Crystal record: Mg2Cd3STe4 (Imm2)

The starting structure is that of CdTe (F-43m), with 1/5 of the Te replaced by S and 2/5 of the Cd replaced by Mg in one ordered arrangement.

How was it computed?
We optimised the atoms and lattice with plane-wave HSE06 in VASP, keeping the symmetry. For comparison we relaxed it with r2SCAN (VASP) and the machine-learned potential SevenNet-0.

Computing times, on virtual CPUs of a shared Intel Xeon server
Method | k-points | One run
HSE06 (VASP) | 3×3×3 | 4.2 min on 8 CPUs
r2SCAN (VASP) | 5×5×5 | 6.2 min on 1 CPU
OFR2 (VASP) | 5×5×5 | 5.3 min on 1 CPU
HSEsol (VASP) | 3×3×3 | 2.6 min on 12 CPUs
SevenNet-0 | n/a | under 1 s on 1 CPU
One run is the wall time to compute the 10-atom cell from scratch, at fixed geometry with those k-points, plus any analysis of its bands, orbitals and charges, which differs between methods. Semilocal runs correct the energies, forces and stresses of HSE06 (VASP) for a coarse k-mesh, and a single run's time leaves them out.

Spin-orbit coupling is left out of the properties listed below, though the crystal holds Te. The formation energy's elemental references include the S8 molecule. The HSE06 k-mesh is coarse, which can put its gap about 0.1 eV off.

Where are the atoms?
data_Mg2Cd3STe4
_symmetry_space_group_name_H-M 'Imm2'
_symmetry_Int_Tables_number 44
_cell_length_a 4.514
_cell_length_b 22.595
_cell_length_c 6.326
_cell_angle_alpha 90
_cell_angle_beta 90
_cell_angle_gamma 90
loop_
_atom_site_label
_atom_site_fract_x
_atom_site_fract_y
_atom_site_fract_z
Mg1 0 0.0877 0.9873
S1 0 0 0.7576
Cd1 0 0.2993 0.9895
Cd2 0 0.5 0.0375
Te1 0 0.4048 0.7455
Te2 0 0.1935 0.7552

What does the calculation predict?
Band gap (eV): HSE06 gives 1.79, r2SCAN gives 1.43
Formation energy (eV/atom): HSE06 gives −0.812, r2SCAN gives −0.823, SevenNet-0 gives −0.709
Volume per atom (Å³): HSE06 gives 32.26, r2SCAN gives 32.22, SevenNet-0 gives 33.08
Bulk modulus (GPa): SevenNet-0 gives 36

In HSE06 the gap is nearly direct. PBEsol in the program VASP disagrees on the band gap, giving 0.90 eV. Local-orbital PBEsol+D3(BJ) in the program SIESTA disagrees on the band gap, giving 0.96 eV.

What is known of its stability?
At 0 K, PBEsol in the program VASP finds no imaginary vibration at the zone centre.